Relaxed structures: ZnCdAl

A uniaxial stress strained ZnCdAl along [110]. Positive strain is tensile. The atoms and the rest of the lattice relaxed, so that the only stress is the imposed one.

ZnCdAl (P4mm), unstable to distortion according to a learned potential, relaxed in PBEsol (GPAW):
{"group": "P4mm", "cell": {"a": 2.912, "c": 6.398}, "sites": [["Al", "1b", 0.5, 0.5, 0.2857], ["Cd", "1b", 0.5, 0.5, 0.702], ["Zn", "1a", 0, 0, 0.0123]]}

ZnCdAl (P4mm), -1% uniaxial strain along [110], relaxed in PBEsol (GPAW):
{"group": "Cmm2", "cell": {"a": 4.076, "b": 4.129, "c": 6.413}, "sites": [["Al", "2b", 0, 0.5, 0.7139], ["Cd", "2b", 0, 0.5, 0.2984], ["Zn", "2a", 0, 0, 0.9876]]}

ZnCdAl (P4mm), -2% uniaxial strain along [110], relaxed in PBEsol (GPAW):
{"group": "Cmm2", "cell": {"a": 4.035, "b": 4.139, "c": 6.427}, "sites": [["Al", "2b", 0, 0.5, 0.7137], ["Cd", "2b", 0, 0.5, 0.2989], ["Zn", "2a", 0, 0, 0.9874]]}

ZnCdAl (P4mm), -3% uniaxial strain along [110], relaxed in PBEsol (GPAW) (doubtful):
{"group": "Cmm2", "cell": {"a": 3.994, "b": 4.159, "c": 6.432}, "sites": [["Al", "2b", 0, 0.5, 0.7137], ["Cd", "2b", 0, 0.5, 0.2992], ["Zn", "2a", 0, 0, 0.9871]]}

ZnCdAl (P4mm), -3% uniaxial strain along [110], other dimensions held, relaxed in PBEsol (GPAW) (doubtful):
{"group": "Cmm2", "cell": {"a": 3.994, "b": 4.117, "c": 6.399}, "sites": [["Al", "2b", 0, 0.5, 0.7133], ["Cd", "2b", 0, 0.5, 0.2993], ["Zn", "2a", 0, 0, 0.9874]]}
